Relaxed structures: SrZr2Pt2

One point defect at a time was put into SrZr2Pt2: Sr interstitial; Zr interstitial; Pt interstitial. The perfect cell has 25 atoms. Its lattice was held, and the atoms relaxed.

SrZr2Pt2 (I4/mmm), relaxed in PBEsol:
{"group": "I4/mmm", "cell": {"a": 4.653, "c": 10.713}, "sites": [["Pt", "4e", 0, 0, 0.3755], ["Sr", "2a", 0, 0, 0], ["Zr", "4d", 0, 0.5, 0.25]]}

A neutral Sr interstitial in SrZr2Pt2 (I4/mmm), 25-atom cell, relaxed in r2SCAN:
26
Lattice="-2.3443 7.033 5.4146 -7.033 -2.3443 5.4146 2.3443 -7.033 5.4146" pbc="T T T"
Zr -0.032 -2.363 2.604
Zr -2.332 0.052 2.698
Sr -2.365 -2.168 5.415
Sr -1.697 2.267 5.415
Sr -4.68 2.356 5.415
Pt -4.717 -4.704 6.73
Pt 0.027 -4.654 6.73
Pt -4.652 -0.109 6.826
Pt -4.728 4.818 6.828
Zr -2.346 -4.679 7.858
Zr -7.002 0.038 8.016
Zr -4.702 -2.376 8.112
Zr -2.332 0.052 8.131
Zr -0.032 -2.363 8.225
Zr -4.69 2.354 8.385
Pt -2.307 -7.142 9.417
Pt -7.033 -2.335 9.411
Pt -2.383 -2.215 9.416
Pt -7.061 2.329 9.513
Pt -2.318 2.379 9.514
Sr -4.69 -9.369 10.829
Sr -5.327 -4.592 10.829
Sr -4.668 -0.157 10.829
Pt -7.033 -2.335 12.247
Zr -4.702 -2.376 13.547
Zr -7.002 0.038 13.642

A neutral Sr interstitial in SrZr2Pt2 (I4/mmm), 25-atom cell, relaxed in PBEsol:
26
Lattice="-2.3266 6.9799 5.3565 -6.9799 -2.3266 5.3565 2.3266 -6.9799 5.3565" pbc="T T T"
Zr -0.031 -2.338 2.585
Zr -2.317 0.055 2.68
Sr -2.348 -2.175 5.357
Sr -1.706 2.271 5.357
Pt -4.684 -4.668 6.664
Pt 0.03 -4.619 6.664
Pt -4.62 -0.12 6.742
Pt -4.687 4.793 6.743
Zr -2.327 -4.643 7.788
Zr -6.949 0.031 7.941
Zr -4.663 -2.361 8.036
Zr -2.317 0.055 8.033
Zr -0.031 -2.338 8.128
Zr -4.654 2.336 8.281
Pt -2.294 -7.1 9.327
Pt -6.98 -2.317 9.329
Pt -2.36 -2.187 9.327
Pt -7.011 2.312 9.405
Pt -2.297 2.361 9.406
Sr -4.654 -9.297 10.713
Sr -5.271 -4.578 10.713
Sr -2.324 -4.643 10.713
Sr -4.632 -0.132 10.713
Pt -6.98 -2.317 12.097
Zr -4.663 -2.361 13.39
Zr -6.949 0.031 13.485

A neutral Zr interstitial in SrZr2Pt2 (I4/mmm), 25-atom cell, relaxed in r2SCAN:
{"group": "C2/m", "cell": {"a": 14.827, "b": 10.829, "c": 10.484, "beta": 135.0}, "sites": [["Pt", "4g", 0, 0.3713, 0], ["Pt", "8j", 0.1016, 0.1237, 0.4008], ["Pt", "8j", 0.2095, 0.3758, 0.8175], ["Sr", "2a", 0, 0, 0], ["Sr", "4i", 0.1236, 0.5, 0.3678], ["Sr", "4i", 0.1989, 0, 0.8025], ["Zr", "2d", 0, 0.5, 0.5], ["Zr", "4h", 0, 0.249, 0.5], ["Zr", "8j", 0.0974, 0.254, 0.8959], ["Zr", "8j", 0.2037, 0.2393, 0.3005]]}

A neutral Zr interstitial in SrZr2Pt2 (I4/mmm), 25-atom cell, relaxed in PBEsol:
{"group": "C2/m", "cell": {"a": 14.715, "b": 10.713, "c": 10.405, "beta": 135.0}, "sites": [["Pt", "4g", 0, 0.3725, 0], ["Pt", "8j", 0.1014, 0.1238, 0.4003], ["Pt", "8j", 0.2097, 0.3758, 0.8174], ["Sr", "2a", 0, 0, 0], ["Sr", "4i", 0.124, 0.5, 0.3704], ["Sr", "4i", 0.1989, 0, 0.8023], ["Zr", "2d", 0, 0.5, 0.5], ["Zr", "4h", 0, 0.2478, 0.5], ["Zr", "8j", 0.0971, 0.2545, 0.8953], ["Zr", "8j", 0.2033, 0.2405, 0.3002]]}

A neutral Pt interstitial in SrZr2Pt2 (I4/mmm), 25-atom cell, relaxed in r2SCAN:
{"group": "C2/m", "cell": {"a": 14.827, "b": 10.829, "c": 10.484, "beta": 135.0}, "sites": [["Pt", "2d", 0, 0.5, 0.5], ["Pt", "4g", 0, 0.3728, 0], ["Pt", "8j", 0.1005, 0.1252, 0.4018], ["Pt", "8j", 0.2052, 0.3753, 0.808], ["Sr", "2a", 0, 0, 0], ["Sr", "4i", 0.1195, 0.5, 0.3798], ["Sr", "4i", 0.1986, 0, 0.8012], ["Zr", "4h", 0, 0.2508, 0.5], ["Zr", "8j", 0.0987, 0.2527, 0.8969], ["Zr", "8j", 0.2005, 0.2439, 0.2977]]}

A neutral Pt interstitial in SrZr2Pt2 (I4/mmm), 25-atom cell, relaxed in PBEsol:
{"group": "C2/m", "cell": {"a": 14.715, "b": 10.713, "c": 10.405, "beta": 135.0}, "sites": [["Pt", "2d", 0, 0.5, 0.5], ["Pt", "4g", 0, 0.3731, 0], ["Pt", "8j", 0.1005, 0.125, 0.4016], ["Pt", "8j", 0.2049, 0.3752, 0.8077], ["Sr", "2a", 0, 0, 0], ["Sr", "4i", 0.1195, 0.5, 0.3799], ["Sr", "4i", 0.1995, 0, 0.8024], ["Zr", "4h", 0, 0.2494, 0.5], ["Zr", "8j", 0.0986, 0.2531, 0.8966], ["Zr", "8j", 0.2007, 0.2438, 0.2979]]}
